Relaxed structures: Li3Ag3Sn2

A uniaxial stress strained Li3Ag3Sn2 along [1-100]. Positive strain is tensile. Indices refer to the conventional cell of the ordered crystal (R3m). On the cubic axes of the simpler crystal in which Li and Ag aren't told apart, [1-100] is of the type <211>. The atoms and the rest of the lattice relaxed, so that the only stress is the imposed one.

Li3Ag3Sn2 (R3m), relaxed in r2SCAN (VASP):
{"group": "R3m", "cell": {"a": 4.649, "c": 22.792}, "sites": [["Ag", "3a", 0, 0, 0.001], ["Ag", "3a", 0, 0, 0.4993], ["Ag", "3a", 0, 0, 0.6238], ["Li", "3a", 0, 0, 0.1261], ["Li", "3a", 0, 0, 0.2523], ["Li", "3a", 0, 0, 0.7476], ["Sn", "3a", 0, 0, 0.3765], ["Sn", "3a", 0, 0, 0.8734]]}

Li3Ag3Sn2 (R3m), relaxed in PBE (VASP):
{"group": "R3m", "cell": {"a": 4.689, "c": 23.017}, "sites": [["Ag", "3a", 0, 0, 0.0014], ["Ag", "3a", 0, 0, 0.4989], ["Ag", "3a", 0, 0, 0.6236], ["Li", "3a", 0, 0, 0.126], ["Li", "3a", 0, 0, 0.2524], ["Li", "3a", 0, 0, 0.7476], ["Sn", "3a", 0, 0, 0.3764], ["Sn", "3a", 0, 0, 0.8737]]}

Li3Ag3Sn2 (R3m), -1% uniaxial strain along [1-100], relaxed in r2SCAN (VASP):
{"group": "Cm", "cell": {"a": 7.973, "b": 4.695, "c": 7.976, "beta": 107.82}, "sites": [["Ag", "2a", 0.0044, 0.5, 0.5017], ["Ag", "2a", 0.3732, 0, 0.128], ["Ag", "2a", 0.4956, 0.5, 0.9969], ["Li", "2a", 0.2489, 0.5, 0.2436], ["Li", "2a", 0.2507, 0, 0.7565], ["Li", "2a", 0.3771, 0.5, 0.6235], ["Sn", "2a", 0.1208, 0.5, 0.8703], ["Sn", "2a", 0.1293, 0, 0.3795]]}

Li3Ag3Sn2 (R3m), -1% uniaxial strain along [1-100], relaxed in PBE (VASP):
{"group": "Cm", "cell": {"a": 8.042, "b": 4.736, "c": 8.056, "beta": 107.83}, "sites": [["Ag", "2a", 0.0039, 0.5, 0.5033], ["Ag", "2a", 0.3748, 0, 0.1291], ["Ag", "2a", 0.4965, 0.5, 0.9956], ["Li", "2a", 0.2484, 0.5, 0.2428], ["Li", "2a", 0.2511, 0, 0.7572], ["Li", "2a", 0.3749, 0.5, 0.6219], ["Sn", "2a", 0.1218, 0.5, 0.871], ["Sn", "2a", 0.1285, 0, 0.3789]]}

Li3Ag3Sn2 (R3m), -0.5% uniaxial strain along [1-100], relaxed in r2SCAN (VASP):
{"group": "Cm", "cell": {"a": 8.013, "b": 4.678, "c": 8.001, "beta": 108.39}, "sites": [["Ag", "2a", 0.0035, 0.5, 0.5017], ["Ag", "2a", 0.3734, 0, 0.128], ["Ag", "2a", 0.4964, 0.5, 0.9971], ["Li", "2a", 0.2482, 0.5, 0.2432], ["Li", "2a", 0.2513, 0, 0.7565], ["Li", "2a", 0.377, 0.5, 0.6234], ["Sn", "2a", 0.1215, 0.5, 0.8703], ["Sn", "2a", 0.1287, 0, 0.3797]]}

Li3Ag3Sn2 (R3m), -0.5% uniaxial strain along [1-100], relaxed in PBE (VASP):
{"group": "Cm", "cell": {"a": 8.082, "b": 4.717, "c": 8.086, "beta": 108.47}, "sites": [["Ag", "2a", 0.0028, 0.5, 0.5033], ["Ag", "2a", 0.3752, 0, 0.129], ["Ag", "2a", 0.4973, 0.5, 0.9957], ["Li", "2a", 0.2481, 0.5, 0.2429], ["Li", "2a", 0.2517, 0, 0.7573], ["Li", "2a", 0.3746, 0.5, 0.6219], ["Sn", "2a", 0.1226, 0.5, 0.871], ["Sn", "2a", 0.1277, 0, 0.379]]}

Li3Ag3Sn2 (R3m), +0.5% uniaxial strain along [1-100], relaxed in r2SCAN (VASP):
{"group": "Cm", "cell": {"a": 8.094, "b": 4.619, "c": 8.116, "beta": 110.58}, "sites": [["Ag", "2a", 0.0023, 0.5, 0.4981], ["Ag", "2a", 0.1218, 0.5, 0.8717], ["Ag", "2a", 0.4987, 0.5, 0.0032], ["Li", "2a", 0.1274, 0, 0.3769], ["Li", "2a", 0.2459, 0.5, 0.2431], ["Li", "2a", 0.2534, 0, 0.7566], ["Sn", "2a", 0.3745, 0, 0.1298], ["Sn", "2a", 0.376, 0.5, 0.6205]]}

Li3Ag3Sn2 (R3m), +0.5% uniaxial strain along [1-100], relaxed in PBE (VASP):
{"group": "Cm", "cell": {"a": 8.163, "b": 4.661, "c": 8.188, "beta": 110.44}, "sites": [["Ag", "2a", 0.0001, 0, 0.0043], ["Ag", "2a", 0.0007, 0.5, 0.4966], ["Ag", "2a", 0.1224, 0.5, 0.8708], ["Li", "2a", 0.1267, 0, 0.3781], ["Li", "2a", 0.2468, 0.5, 0.2428], ["Li", "2a", 0.253, 0, 0.7572], ["Sn", "2a", 0.3752, 0, 0.1291], ["Sn", "2a", 0.3752, 0.5, 0.6211]]}

Li3Ag3Sn2 (R3m), +1% uniaxial strain along [1-100], relaxed in r2SCAN (VASP):
{"group": "Cm", "cell": {"a": 8.135, "b": 4.599, "c": 8.15, "beta": 111.3}, "sites": [["Ag", "2a", 0.0034, 0.5, 0.4981], ["Ag", "2a", 0.1215, 0.5, 0.8717], ["Ag", "2a", 0.4981, 0.5, 0.0033], ["Li", "2a", 0.1269, 0, 0.377], ["Li", "2a", 0.2457, 0.5, 0.2432], ["Li", "2a", 0.2536, 0, 0.7566], ["Sn", "2a", 0.3739, 0, 0.1296], ["Sn", "2a", 0.3769, 0.5, 0.6205]]}

Li3Ag3Sn2 (R3m), +1% uniaxial strain along [1-100], relaxed in PBE (VASP):
{"group": "Cm", "cell": {"a": 8.204, "b": 4.64, "c": 8.225, "beta": 111.18}, "sites": [["Ag", "2a", 0.0022, 0.5, 0.4967], ["Ag", "2a", 0.1216, 0.5, 0.8708], ["Ag", "2a", 0.4991, 0.5, 0.0044], ["Li", "2a", 0.1272, 0, 0.3781], ["Li", "2a", 0.2459, 0.5, 0.2428], ["Li", "2a", 0.2534, 0, 0.7572], ["Sn", "2a", 0.3741, 0, 0.129], ["Sn", "2a", 0.3763, 0.5, 0.6211]]}

Li3Ag3Sn2 (R3m), +1% uniaxial strain along [1-100], other dimensions held, relaxed in r2SCAN (VASP):
{"group": "Cm", "cell": {"a": 8.134, "b": 4.649, "c": 8.065, "beta": 109.64}, "sites": [["Ag", "2a", 0.0013, 0, 0.0026], ["Ag", "2a", 0.1254, 0.5, 0.8728], ["Ag", "2a", 0.4998, 0, 0.4988], ["Li", "2a", 0.1246, 0, 0.3767], ["Li", "2a", 0.2474, 0.5, 0.243], ["Li", "2a", 0.2519, 0, 0.7564], ["Sn", "2a", 0.3731, 0.5, 0.62], ["Sn", "2a", 0.3765, 0, 0.1296]]}

Li3Ag3Sn2 (R3m), +1% uniaxial strain along [1-100], other dimensions held, relaxed in PBE (VASP):
{"group": "Cm", "cell": {"a": 8.203, "b": 4.689, "c": 8.145, "beta": 109.62}, "sites": [["Ag", "2a", 0.0001, 0.5, 0.4973], ["Ag", "2a", 0.0011, 0, 0.0039], ["Ag", "2a", 0.1246, 0.5, 0.8717], ["Li", "2a", 0.1262, 0, 0.3781], ["Li", "2a", 0.2461, 0.5, 0.2422], ["Li", "2a", 0.2526, 0, 0.7571], ["Sn", "2a", 0.3739, 0.5, 0.6207], ["Sn", "2a", 0.3755, 0, 0.129]]}
